Relaxed structures: ZrGeO4

In ZrGeO4, one Zr atom in 4 was replaced by Ta or Bi. All runs used one cell of 24 atoms, in which the atoms and the lattice relaxed.

Ta substituting for Zr in ZrGeO4 (Pmn21), 1 in 4, relaxed in r2SCAN (VASP):
24
Lattice="-3.0719 -0.015 -4.6255 3.0719 -0.015 -4.6255 0 -9.3404 -0.0301" pbc="T T T"
Ta 0 -3.378 -9.243
O 0 -4.902 -7.881
O 0 -0.217 -7.836
Ge -1.518 -1.063 -6.943
Ge 1.518 -1.063 -6.943
O 0 -1.932 -6.109
O 0 -6.938 -5.958
O -1.626 -4.363 -5.57
O 1.626 -4.363 -5.57
O -1.541 -9.168 -5.547
O 1.541 -9.168 -5.547
Ge 0 -8.312 -4.654
Zr 0 -3.399 -4.635
O -1.535 -7.444 -3.821
O 1.535 -7.444 -3.821
O -1.586 -2.442 -3.645
O 1.586 -2.442 -3.645
O 0 -5.01 -3.302
O 0 -0.252 -3.209
Zr -1.533 -5.972 -2.333
Zr 1.533 -5.972 -2.333
O 0 -1.977 -1.454
O 0 -6.933 -1.337
Ge 0 -8.293 -0.036

Ta substituting for Zr in ZrGeO4 (Pmn21), 1 in 4, relaxed in PBE (VASP):
24
Lattice="-3.11 -0.0186 -4.6898 3.11 -0.0186 -4.6898 0 -9.4378 -0.0374" pbc="T T T"
Ta 0 -3.444 -9.39
O 0 -4.97 -7.99
O 0 -0.232 -7.943
Ge -1.534 -1.079 -7.036
Ge 1.534 -1.079 -7.036
O 0 -1.977 -6.188
O 0 -6.973 -6.056
O -1.561 -9.253 -5.628
O 1.561 -9.253 -5.628
O -1.635 -4.412 -5.626
O 1.635 -4.412 -5.626
Ge 0 -8.39 -4.727
Zr 0 -3.445 -4.698
O -1.556 -7.499 -3.873
O 1.556 -7.499 -3.873
O -1.62 -2.514 -3.726
O 1.62 -2.514 -3.726
O 0 -5.041 -3.321
O 0 -0.273 -3.255
Zr -1.552 -6.035 -2.382
Zr 1.552 -6.035 -2.382
O 0 -2.033 -1.477
O 0 -6.972 -1.374
Ge 0 -8.367 -0.045

Bi substituting for Zr in ZrGeO4 (Pmn21), 1 in 4, relaxed in r2SCAN (VASP):
24
Lattice="-3.1198 -0.0049 -4.6369 3.1198 -0.0049 -4.6369 0 -9.4304 -0.0099" pbc="T T T"
Bi 0 -3.341 -9.201
O 0 -5.128 -7.851
O 0 -0.232 -7.907
O 0 -1.938 -6.185
O 0 -7.026 -5.934
O -1.537 -9.228 -5.561
O 1.537 -9.228 -5.561
O -1.53 -4.432 -5.59
O 1.53 -4.432 -5.59
Ge 0 -8.378 -4.659
Zr 0 -3.464 -4.689
O -1.577 -7.534 -3.822
O 1.577 -7.534 -3.822
O -1.411 -2.378 -3.593
O 1.411 -2.378 -3.593
O 0 -5.081 -3.241
O 0 -0.139 -3.209
Zr -1.552 -6.07 -2.323
Zr 1.552 -6.07 -2.323
Ge -1.561 -1.015 -2.326
Ge 1.561 -1.015 -2.326
O 0 -1.816 -1.488
O 0 -7.041 -1.315
Ge 0 -8.374 -0.022

Bi substituting for Zr in ZrGeO4 (Pmn21), 1 in 4, relaxed in PBE (VASP):
24
Lattice="-3.15 -0.0053 -4.6962 3.15 -0.0053 -4.6962 0 -9.5134 -0.0107" pbc="T T T"
Bi 0 -3.385 -9.327
O 0 -0.235 -8.008
O 0 -5.175 -7.936
O 0 -1.966 -6.259
O 0 -7.075 -6.022
O -1.555 -9.307 -5.633
O 1.555 -9.307 -5.633
O -1.527 -4.483 -5.65
O 1.527 -4.483 -5.65
Ge 0 -8.444 -4.726
Zr 0 -3.499 -4.746
O -1.593 -7.584 -3.871
O 1.593 -7.584 -3.871
O -1.425 -2.416 -3.644
O 1.425 -2.416 -3.644
O 0 -5.122 -3.26
O 0 -0.14 -3.254
Zr -1.567 -6.119 -2.356
Zr 1.567 -6.119 -2.356
Ge -1.578 -1.03 -2.358
Ge 1.578 -1.03 -2.358
O 0 -1.841 -1.515
O 0 -7.084 -1.341
Ge 0 -8.436 -0.026
